Relaxed structures: Sc2GaAlO6

Biaxial strain was applied to Sc2GaAlO6 in the (100) plane. Positive strain is tensile. Indices refer to the conventional cell of the ordered crystal (Cm). The atoms and the rest of the lattice relaxed, so that the only stress is the imposed one.

Sc2GaAlO6 (Cm), +1.2% biaxial strain in the (100) plane, relaxed in PBEsol (VASP):
{"group": "Cm", "cell": {"a": 11.955, "b": 3.198, "c": 5.841, "beta": 96.12}, "sites": [["Al", "2a", 0.099, 0, 0.8226], ["Ga", "2a", 0.1504, 0.5, 0.345], ["O", "2a", 0.0252, 0.5, 0.8087], ["O", "2a", 0.1269, 0, 0.1293], ["O", "2a", 0.1716, 0, 0.576], ["O", "2a", 0.3108, 0.5, 0.3709], ["O", "2a", 0.3431, 0.5, 0.8406], ["O", "2a", 0.485, 0, 0.3405], ["Sc", "2a", 0.3581, 0, 0.6161], ["Sc", "2a", 0.4299, 0.5, 0.1503]]}

Sc2GaAlO6 (Cm), +2.4% biaxial strain in the (100) plane, relaxed in PBEsol (VASP):
{"group": "Cm", "cell": {"a": 11.849, "b": 3.236, "c": 5.911, "beta": 96.95}, "sites": [["Al", "2a", 0.4009, 0.5, 0.1775], ["Ga", "2a", 0.3506, 0, 0.6531], ["O", "2a", 0.0161, 0.5, 0.6626], ["O", "2a", 0.1544, 0, 0.1594], ["O", "2a", 0.1892, 0, 0.6252], ["O", "2a", 0.3287, 0.5, 0.4234], ["O", "2a", 0.3751, 0.5, 0.8709], ["O", "2a", 0.4723, 0, 0.198], ["Sc", "2a", 0.0713, 0, 0.8471], ["Sc", "2a", 0.1415, 0.5, 0.3828]]}

Sc2GaAlO6 (Cm), +3.6% biaxial strain in the (100) plane, relaxed in PBEsol (VASP):
{"group": "Cm", "cell": {"a": 11.746, "b": 3.274, "c": 5.981, "beta": 97.71}, "sites": [["Al", "2a", 0.0988, 0, 0.8224], ["Ga", "2a", 0.1486, 0.5, 0.3485], ["O", "2a", 0.0301, 0.5, 0.7963], ["O", "2a", 0.1231, 0, 0.1283], ["O", "2a", 0.1709, 0, 0.5773], ["O", "2a", 0.3109, 0.5, 0.3787], ["O", "2a", 0.3483, 0.5, 0.8408], ["O", "2a", 0.4828, 0, 0.3341], ["Sc", "2a", 0.3588, 0, 0.6185], ["Sc", "2a", 0.4277, 0.5, 0.1552]]}

Sc2GaAlO6 (Cm), +3.6% biaxial strain in the (100) plane, other dimensions held, relaxed in PBEsol (VASP):
{"group": "Cm", "cell": {"a": 12.072, "b": 3.274, "c": 5.98, "beta": 95.49}, "sites": [["Al", "2a", 0.0959, 0, 0.8208], ["Ga", "2a", 0.1494, 0.5, 0.3457], ["O", "2a", 0.0279, 0.5, 0.7998], ["O", "2a", 0.1229, 0, 0.1266], ["O", "2a", 0.1715, 0, 0.577], ["O", "2a", 0.3097, 0.5, 0.3755], ["O", "2a", 0.3516, 0.5, 0.8415], ["O", "2a", 0.4838, 0, 0.336], ["Sc", "2a", 0.3581, 0, 0.6205], ["Sc", "2a", 0.429, 0.5, 0.1566]]}
